Relaxed structures: Sn2GeSiO8

In Sn2GeSiO8, every Ge atom was replaced by Hf or Pb. Each began in the structure of Sn2GeSiO8, and the atoms and the lattice relaxed within its symmetry.

Sn2HfSiO8 (Imm2), relaxed in r2SCAN:
{"group": "Imm2", "cell": {"a": 6.567, "b": 6.578, "c": 6.158}, "sites": [["Hf", "2b", 0, 0.5, 0.2467], ["O", "4c", 0.1828, 0, 0.2215], ["O", "4c", 0.1841, 0, 0.7824], ["O", "4d", 0, 0.2876, 0.9982], ["O", "4d", 0, 0.2997, 0.5007], ["Si", "2a", 0, 0, 0.9969], ["Sn", "2a", 0, 0, 0.5019], ["Sn", "2b", 0, 0.5, 0.7489]]}

Sn2PbSiO8 (Imm2), relaxed in r2SCAN:
{"group": "Imm2", "cell": {"a": 6.629, "b": 6.64, "c": 6.223}, "sites": [["O", "4c", 0.2028, 0.5, 0.9901], ["O", "4c", 0.2128, 0.5, 0.5098], ["O", "4d", 0, 0.1767, 0.2191], ["O", "4d", 0, 0.181, 0.7798], ["Pb", "2b", 0, 0.5, 0.2509], ["Si", "2a", 0, 0, 0.0006], ["Sn", "2a", 0, 0, 0.5006], ["Sn", "2b", 0, 0.5, 0.7503]]}

Sn2PbSiO8 (Imm2), held on the lattice of Sn2GeSiO8, relaxed in PBEsol:
{"group": "Imm2", "cell": {"a": 6.437, "b": 6.47, "c": 5.999}, "sites": [["O", "4c", 0.1793, 0, 0.7803], ["O", "4c", 0.1838, 0, 0.2206], ["O", "4d", 0, 0.2822, 0.9906], ["O", "4d", 0, 0.2962, 0.5095], ["Pb", "2b", 0, 0.5, 0.2473], ["Si", "2a", 0, 0, 0.0001], ["Sn", "2a", 0, 0, 0.4991], ["Sn", "2b", 0, 0.5, 0.7517]]}

Sn2PbSiO8 (Imm2), held on the lattice of Sn2GeSiO8, relaxed in r2SCAN:
{"group": "Imm2", "cell": {"a": 6.42, "b": 6.454, "c": 5.978}, "sites": [["O", "4c", 0.1796, 0, 0.7801], ["O", "4c", 0.184, 0, 0.2207], ["O", "4d", 0, 0.2821, 0.9905], ["O", "4d", 0, 0.2959, 0.5096], ["Pb", "2b", 0, 0.5, 0.2475], ["Si", "2a", 0, 0, 0.9999], ["Sn", "2a", 0, 0, 0.4991], ["Sn", "2b", 0, 0.5, 0.7515]]}
